Relaxed structures: Y2Rh2Au

Films of Y2Rh2Au were cut with (100) or (101) faces. Each has the bulk's composition, and bare surfaces. Indices refer to the conventional cell of the ordered crystal (P4/mbm). The in-plane lattice was held at the bulk's, and all atoms relaxed.

Y2Rh2Au (P4/mbm), relaxed in PBEsol (VASP):
{"group": "P4/mbm", "cell": {"a": 7.136, "c": 3.838}, "sites": [["Au", "2b", 0, 0, 0.5], ["Rh", "4h", 0.1318, 0.3682, 0.5], ["Y", "4g", 0.1736, 0.6736, 0]]}

The (100) surface of Y2Rh2Au (P4/mbm), 10.7 Å film, relaxed in r2SCAN (VASP):
15
Lattice="7.2363 0 0 0 3.8433 0 0 0 22.6151" pbc="T T F"
Y 4.792 0 6.559
Rh 2.689 1.922 6.734
Au 7.196 1.922 7.737
Rh 4.556 1.922 8.635
Y 2.229 0 8.76
Y 5.917 0 10.109
Rh 0.991 1.922 10.401
Au 3.618 1.922 11.308
Rh 6.245 1.922 12.214
Y 1.319 0 12.506
Y 5.007 0 13.855
Rh 2.68 1.922 13.98
Au 0.041 1.922 14.878
Rh 4.548 1.922 15.881
Y 2.445 0 16.056

The (100) surface of Y2Rh2Au (P4/mbm), 10.7 Å film, relaxed in PBEsol (VASP):
15
Lattice="7.1362 0 0 0 3.8382 0 0 0 22.6151" pbc="T T F"
Y 4.743 0 6.624
Rh 2.638 1.919 6.82
Au 7.11 1.919 7.775
Rh 4.512 1.919 8.664
Y 2.202 0 8.807
Y 5.835 0 10.125
Rh 0.976 1.919 10.408
Au 3.568 1.919 11.308
Rh 6.161 1.919 12.207
Y 1.301 0 12.49
Y 4.935 0 13.808
Rh 2.624 1.919 13.951
Au 0.027 1.919 14.84
Rh 4.498 1.919 15.795
Y 2.393 0 15.991

The (101) surface of Y2Rh2Au (P4/mbm), 10.1 Å film, relaxed in r2SCAN (VASP):
30
Lattice="7.2363 0 0 0 8.1935 0 0 0 22.6243" pbc="T T F"
Y 6.109 1.607 6.708
Rh 2.484 6.493 6.947
Au 7.13 7.073 7.377
Rh 4.361 8.17 7.616
Y 1.34 4.216 7.726
Rh 1.166 1.368 8.148
Y 4.835 5.28 8.156
Au 3.683 2.35 8.768
Rh 6.363 3.089 9.08
Y 2.319 7.4 9.449
Y 5.973 0.254 9.827
Rh 2.653 4.575 10.094
Au 7.231 5.422 10.467
Rh 4.589 6.247 10.862
Y 1.271 2.418 10.994
Y 4.889 3.439 11.63
Rh 0.971 7.803 11.763
Au 3.613 0.435 12.157
Rh 6.271 1.282 12.531
Y 2.355 5.604 12.797
Y 5.937 6.651 13.175
Rh 2.744 2.768 13.544
Au 0.065 3.507 13.856
Y 1.217 0.577 14.468
Rh 4.784 4.489 14.477
Y 4.959 1.641 14.898
Rh 0.743 5.881 15.009
Au 3.512 6.978 15.248
Rh 6.102 7.557 15.678
Y 2.491 4.25 15.917

The (101) surface of Y2Rh2Au (P4/mbm), 10.1 Å film, relaxed in PBEsol (VASP):
30
Lattice="7.1362 0 0 0 8.1029 0 0 0 22.6243" pbc="T T F"
Y 6.027 1.616 6.735
Rh 2.442 6.437 6.985
Au 7.015 7.01 7.415
Rh 4.301 8.088 7.645
Y 1.322 4.172 7.726
Rh 1.178 1.336 8.142
Y 4.766 5.221 8.187
Au 3.643 2.332 8.803
Rh 6.301 3.052 9.1
Y 2.281 7.33 9.474
Y 5.892 0.262 9.841
Rh 2.598 4.532 10.088
Au 7.121 5.371 10.454
Rh 4.51 6.191 10.859
Y 1.262 2.381 11.003
Y 4.83 3.411 11.621
Rh 0.942 7.705 11.765
Au 3.552 0.421 12.17
Rh 6.166 1.26 12.536
Y 2.323 5.53 12.783
Y 5.85 6.566 13.15
Rh 2.733 2.741 13.525
Au 0.075 3.46 13.822
Y 1.198 0.572 14.437
Rh 4.746 4.456 14.483
Y 4.89 1.621 14.898
Rh 0.733 5.807 14.979
Au 3.447 6.885 15.21
Rh 6.01 7.459 15.639
Y 2.459 4.176 15.889
